Relaxed structures: In2AlBP4

In In2AlBP4, every P atom was replaced by N, As or Sb. Each began in the structure of In2AlBP4, and the atoms and the lattice relaxed within its symmetry.

In2AlBP4 (Amm2), relaxed in r2SCAN (VASP):
{"group": "Amm2", "cell": {"a": 3.833, "b": 7.661, "c": 11.145}, "sites": [["Al", "2b", 0.5, 0, 0.0002], ["B", "2b", 0.5, 0, 0.505], ["In", "4d", 0, 0.2482, 0.2493], ["P", "2a", 0, 0, 0.4032], ["P", "2a", 0, 0, 0.8867], ["P", "4e", 0.5, 0.2254, 0.6031]]}

In2AlBP4 (Amm2), relaxed in PBEsol (VASP):
{"group": "Amm2", "cell": {"a": 3.811, "b": 7.649, "c": 11.08}, "sites": [["Al", "2b", 0.5, 0, 0.0012], ["B", "2b", 0.5, 0, 0.5043], ["In", "4d", 0, 0.2474, 0.2494], ["P", "2a", 0, 0, 0.4044], ["P", "2a", 0, 0, 0.8861], ["P", "4e", 0.5, 0.2241, 0.6026]]}

In2AlBP4 (Amm2), relaxed in TPSS (VASP):
{"group": "Amm2", "cell": {"a": 3.846, "b": 7.686, "c": 11.22}, "sites": [["Al", "2b", 0.5, 0, 0.9998], ["B", "2b", 0.5, 0, 0.5055], ["In", "4d", 0, 0.2473, 0.2493], ["P", "2a", 0, 0, 0.4048], ["P", "2a", 0, 0, 0.8867], ["P", "4e", 0.5, 0.2253, 0.6023]]}

In2AlBN4 (Amm2), unstable to distortion according to a learned potential, relaxed in r2SCAN (VASP):
{"group": "Amm2", "cell": {"a": 3.182, "b": 6.242, "c": 9.266}, "sites": [["Al", "2b", 0.5, 0, 0.9966], ["B", "2b", 0.5, 0, 0.5115], ["In", "4d", 0, 0.2477, 0.2489], ["N", "2a", 0, 0, 0.4102], ["N", "2a", 0, 0, 0.8963], ["N", "4e", 0.5, 0.2225, 0.5938]]}

In2AlBN4 (Amm2), unstable to distortion according to a learned potential, relaxed in PBEsol (VASP):
{"group": "Amm2", "cell": {"a": 3.168, "b": 6.244, "c": 9.235}, "sites": [["Al", "2b", 0.5, 0, 0.9973], ["B", "2b", 0.5, 0, 0.5107], ["In", "4d", 0, 0.2472, 0.249], ["N", "2a", 0, 0, 0.4116], ["N", "2a", 0, 0, 0.8954], ["N", "4e", 0.5, 0.2217, 0.5935]]}

In2AlBN4 (Amm2), unstable to distortion according to a learned potential, relaxed in TPSS (VASP):
{"group": "Amm2", "cell": {"a": 3.188, "b": 6.267, "c": 9.342}, "sites": [["Al", "2b", 0.5, 0, 0.9967], ["B", "2b", 0.5, 0, 0.5115], ["In", "4d", 0, 0.2468, 0.2489], ["N", "2a", 0, 0, 0.4123], ["N", "2a", 0, 0, 0.8967], ["N", "4e", 0.5, 0.2219, 0.5924]]}

In2AlBAs4 (Amm2), relaxed in PBEsol (VASP):
{"group": "Amm2", "cell": {"a": 3.972, "b": 7.968, "c": 11.516}, "sites": [["Al", "2b", 0.5, 0, 0.0008], ["As", "2a", 0, 0, 0.4029], ["As", "2a", 0, 0, 0.8854], ["As", "4e", 0.5, 0.2259, 0.604], ["B", "2b", 0.5, 0, 0.5038], ["In", "4d", 0, 0.2476, 0.2495]]}

In2AlBAs4 (Amm2), relaxed in TPSS (VASP):
{"group": "Amm2", "cell": {"a": 4.01, "b": 8.015, "c": 11.657}, "sites": [["Al", "2b", 0.5, 0, 0.9995], ["As", "2a", 0, 0, 0.4032], ["As", "2a", 0, 0, 0.8858], ["As", "4e", 0.5, 0.2272, 0.6039], ["B", "2b", 0.5, 0, 0.5049], ["In", "4d", 0, 0.2474, 0.2494]]}

In2AlBSb4 (Amm2), relaxed in PBEsol (VASP):
{"group": "Amm2", "cell": {"a": 4.284, "b": 8.619, "c": 12.407}, "sites": [["Al", "2b", 0.5, 0, 0.002], ["B", "2b", 0.5, 0, 0.5019], ["In", "4d", 0, 0.2466, 0.2497], ["Sb", "2a", 0, 0, 0.4007], ["Sb", "2a", 0, 0, 0.8827], ["Sb", "4e", 0.5, 0.2266, 0.6066]]}

In2AlBSb4 (Amm2), relaxed in TPSS (VASP):
{"group": "Amm2", "cell": {"a": 4.33, "b": 8.685, "c": 12.551}, "sites": [["Al", "2b", 0.5, 0, 0.0011], ["B", "2b", 0.5, 0, 0.5025], ["In", "4d", 0, 0.247, 0.2496], ["Sb", "2a", 0, 0, 0.4007], ["Sb", "2a", 0, 0, 0.8832], ["Sb", "4e", 0.5, 0.2276, 0.6066]]}

In2AlBAs4 (Amm2), held on the lattice of In2AlBP4, relaxed in r2SCAN (VASP):
{"group": "Amm2", "cell": {"a": 3.835, "b": 7.661, "c": 11.138}, "sites": [["Al", "2b", 0.5, 0, 0.0007], ["As", "2a", 0, 0, 0.4048], ["As", "2a", 0, 0, 0.8852], ["As", "4e", 0.5, 0.2275, 0.6037], ["B", "2b", 0.5, 0, 0.5032], ["In", "4d", 0, 0.2441, 0.2494]]}

In2AlBAs4 (Amm2), held on the lattice of In2AlBP4, relaxed in PBEsol (VASP):
{"group": "Amm2", "cell": {"a": 3.814, "b": 7.649, "c": 11.07}, "sites": [["Al", "2b", 0.5, 0, 0.0014], ["As", "2a", 0, 0, 0.4064], ["As", "2a", 0, 0, 0.8838], ["As", "4e", 0.5, 0.2265, 0.6032], ["B", "2b", 0.5, 0, 0.5028], ["In", "4d", 0, 0.2422, 0.2496]]}

In2AlBAs4 (Amm2), held on the lattice of In2AlBP4, relaxed in TPSS (VASP):
{"group": "Amm2", "cell": {"a": 3.849, "b": 7.687, "c": 11.211}, "sites": [["Al", "2b", 0.5, 0, 0.9994], ["As", "2a", 0, 0, 0.4074], ["As", "2a", 0, 0, 0.8835], ["As", "4e", 0.5, 0.2283, 0.6032], ["B", "2b", 0.5, 0, 0.5043], ["In", "4d", 0, 0.2414, 0.2494]]}
